Computed properties of Sc3SnN2 (P63/mmc)

The starting structure is a calculated one from the Open Quantum Materials Database.

Method
The geometry is from r2SCAN (our DFT code, 500 eV cutoff) under symmetry constraints. Values from the hybrid HSE06 (our DFT code), PBEsol (our DFT code) and the machine-learned potential SevenNet-l3i5 follow a separate relaxation.

Computing times, on virtual CPUs of a shared AMD EPYC server
Method | k-points | One run
r2SCAN (our DFT code) | 11×11×2 | 50 s on 1 CPU
PBEsol (our DFT code) | 11×11×2 | 36 s on 1 CPU
r2SCAN+D3(BJ) (our DFT code) | 11×11×2 | 36 s on 1 CPU
rMS-RPBEl (VASP) | 11×11×2 | not given
HISS (our DFT code) | 10×10×2 | 44 s on 6 CPUs
HSE06 (our DFT code) | 10×10×2 | 51 s on 6 CPUs
SevenNet-l3i5 | n/a | under 1 s on 1 CPU
One run is the wall time to compute the 12-atom cell from scratch, at fixed geometry with those k-points, plus any analysis of its bands, orbitals and charges, which differs between methods.

HSE06 tends to make a metal's bands too wide and its moments too large, so a GGA is often nearer to measurement. The density of states is a broadened average over interpolated bands, and can be 20% or more from the value at the Fermi level itself.

Structure
The crystal is hexagonal (P63/mmc). Its primitive cell in POSCAR format:
Sc3SnN2
1.0
3.2573 0 0
-1.6286 2.8209 0
0 0 19.583
N Sc Sn
4 6 2
Direct
0.3333 0.6667 0.5681
0.6667 0.3333 0.4319
0.6667 0.3333 0.0681
0.3333 0.6667 0.9319
0 0 0
0 0 0.5
0.3333 0.6667 0.1254
0.6667 0.3333 0.8746
0.6667 0.3333 0.6254
0.3333 0.6667 0.3746
0 0 0.25
0 0 0.75

Properties
Property | r2SCAN | HSE06 | PBEsol | SevenNet-l3i5
Formation energy (eV/atom) | −1.698 | −1.630 | −1.661 | −1.529
Volume per atom (Å³) | 14.99 | 14.88 | 14.65 | 15.60
Bulk modulus (GPa) | 138 | 142 | 138 | 131
Density of states within 0.4 eV of E_F (states/eV per atom) | 0.24 | 0.19 | 0.25 | n/a
Shear modulus (GPa) | 100 | 104 | 100 | 57
Debye temperature from elasticity (K) | 585 | 596 | 583 | 452
Highest phonon at Γ (cm⁻¹) | n/a | 548 | 543 | 516

It has no band gap in r2SCAN, and the states at the Fermi level are mainly Sc d. It has none in HISS or HSE06 either.

Stability
At 0 K, PBEsol finds no imaginary vibration at the zone centre.